Relaxed structures: RbAgBr3

One point defect at a time was put into RbAgBr3: Rb vacancy; Ag vacancy (site 1 of 2); O interstitial. The perfect cell has 30 atoms. Its lattice was held, and the atoms relaxed.

A neutral Rb vacancy in RbAgBr3 (I4/m), 30-atom cell, relaxed in PBEsol:
{"group": "I-4", "cell": {"a": 7.49, "c": 32.042}, "sites": [["Ag", "2a", 0, 0, 0], ["Ag", "2b", 0, 0, 0.5], ["Ag", "4e", 0, 0, 0.1676], ["Ag", "4e", 0, 0, 0.3324], ["Br", "4e", 0, 0, 0.0878], ["Br", "4e", 0, 0, 0.2464], ["Br", "4e", 0, 0, 0.4203], ["Br", "8g", 0.2252, 0.2626, 0.9996], ["Br", "8g", 0.2342, 0.2445, 0.3348], ["Br", "8g", 0.2448, 0.7464, 0.3346], ["Rb", "2c", 0, 0.5, 0.25], ["Rb", "4f", 0, 0.5, 0.0853], ["Rb", "4f", 0, 0.5, 0.5878]]}

A neutral Rb vacancy in RbAgBr3 (I4/m), 30-atom cell, relaxed in r2SCAN:
{"group": "I-4", "cell": {"a": 7.576, "c": 32.808}, "sites": [["Ag", "2a", 0, 0, 0], ["Ag", "2b", 0, 0, 0.5], ["Ag", "4e", 0, 0, 0.1676], ["Ag", "4e", 0, 0, 0.3323], ["Br", "4e", 0, 0, 0.0894], ["Br", "4e", 0, 0, 0.2448], ["Br", "4e", 0, 0, 0.422], ["Br", "8g", 0.2163, 0.2658, 0.9997], ["Br", "8g", 0.2367, 0.2446, 0.3345], ["Br", "8g", 0.2383, 0.7557, 0.3345], ["Rb", "2c", 0, 0.5, 0.25], ["Rb", "4f", 0, 0.5, 0.0859], ["Rb", "4f", 0, 0.5, 0.588]]}

A neutral Ag vacancy (site 1 of 2) in RbAgBr3 (I4/m), 30-atom cell, relaxed in PBEsol:
{"group": "I4/m", "cell": {"a": 7.49, "c": 32.042}, "sites": [["Ag", "2b", 0, 0, 0.5], ["Ag", "4e", 0, 0, 0.1659], ["Ag", "4e", 0, 0, 0.3306], ["Br", "4e", 0, 0, 0.0849], ["Br", "4e", 0, 0, 0.2486], ["Br", "4e", 0, 0, 0.4113], ["Br", "8h", 0.2364, 0.2371, 0.5], ["Br", "16i", 0.2336, 0.7343, 0.3313], ["Rb", "4d", 0, 0.5, 0.25], ["Rb", "8g", 0, 0.5, 0.0816]]}

A neutral Ag vacancy (site 1 of 2) in RbAgBr3 (I4/m), 30-atom cell, relaxed in r2SCAN:
{"group": "I4/m", "cell": {"a": 7.576, "c": 32.808}, "sites": [["Ag", "2b", 0, 0, 0.5], ["Ag", "4e", 0, 0, 0.1669], ["Ag", "4e", 0, 0, 0.33], ["Br", "4e", 0, 0, 0.0864], ["Br", "4e", 0, 0, 0.2494], ["Br", "4e", 0, 0, 0.4096], ["Br", "8h", 0.2342, 0.2348, 0.5], ["Br", "16i", 0.2384, 0.2603, 0.1696], ["Rb", "4d", 0, 0.5, 0.25], ["Rb", "8g", 0, 0.5, 0.0824]]}

A neutral O interstitial in RbAgBr3 (I4/m), 30-atom cell, relaxed in PBEsol:
31
Lattice="0 7.4895 0 7.4895 0 0 -3.7448 -3.7448 -16.0208" pbc="T T T"
O -0.445 0.386 -14.164
Rb 4.191 -0.023 -13.564
Rb -0.052 3.292 -13.522
Br 3.77 3.681 -13.397
Br 0.667 -0.541 -13.078
Br -1.644 -2.121 -10.767
Br -1.992 1.609 -10.752
Ag 3.787 3.727 -10.759
Br 2.13 -1.616 -10.739
Br 1.698 2.127 -10.624
Ag 0.033 -0.003 -10.548
Br 3.747 3.828 -8.117
Rb 3.731 0.082 -7.987
Rb -0.023 3.782 -7.98
Br -0.024 0.007 -7.939
Br 5.555 1.983 -5.458
Br 1.84 1.876 -5.379
Ag 3.712 3.786 -5.433
Br 5.579 5.694 -5.376
Ag -0.042 0.041 -5.349
Br 1.869 5.592 -5.327
Br -0.154 0.114 -2.773
Rb 3.711 0.051 -2.794
Rb -0.039 3.787 -2.799
Br 3.811 3.702 -2.733
Br 1.788 5.818 -0.301
Br 1.788 1.999 -0.222
Ag 3.645 3.801 -0.208
Ag 7.399 0.033 -0.074
Br 5.632 5.455 -0.092
Br 5.483 1.71 -0.01

A neutral O interstitial in RbAgBr3 (I4/m), 30-atom cell, relaxed in r2SCAN:
31
Lattice="0 7.5763 0 7.5763 0 0 -3.7882 -3.7882 -16.4039" pbc="T T T"
O -0.457 0.393 -14.542
Rb 4.214 -0.017 -13.87
Rb -0.044 3.341 -13.84
Br 3.785 3.758 -13.662
Br 0.638 -0.515 -13.44
Br -1.652 -2.181 -11.016
Br -1.98 1.572 -11.038
Ag 3.834 3.775 -11.003
Br 2.135 -1.573 -10.917
Br 1.731 2.173 -10.889
Ag 0.047 -0.009 -10.784
Br 3.835 3.826 -8.346
Rb 3.797 0.074 -8.171
Rb 0.005 3.826 -8.171
Br -0.026 0.019 -8.099
Br 5.618 2.026 -5.564
Ag 3.761 3.824 -5.568
Ag -0.039 0.037 -5.489
Br 1.878 1.89 -5.518
Br 1.906 5.628 -5.497
Br 5.636 5.757 -5.514
Rb 3.743 0.047 -2.871
Br -0.12 0.081 -2.89
Rb -0.042 3.836 -2.873
Br 3.819 3.768 -2.767
Br 1.818 5.942 -0.268
Br 1.759 2.067 -0.21
Ag 3.675 3.849 -0.217
Ag 7.474 0.032 -0.08
Br 5.515 1.668 -0.053
Br 5.714 5.483 -0.084
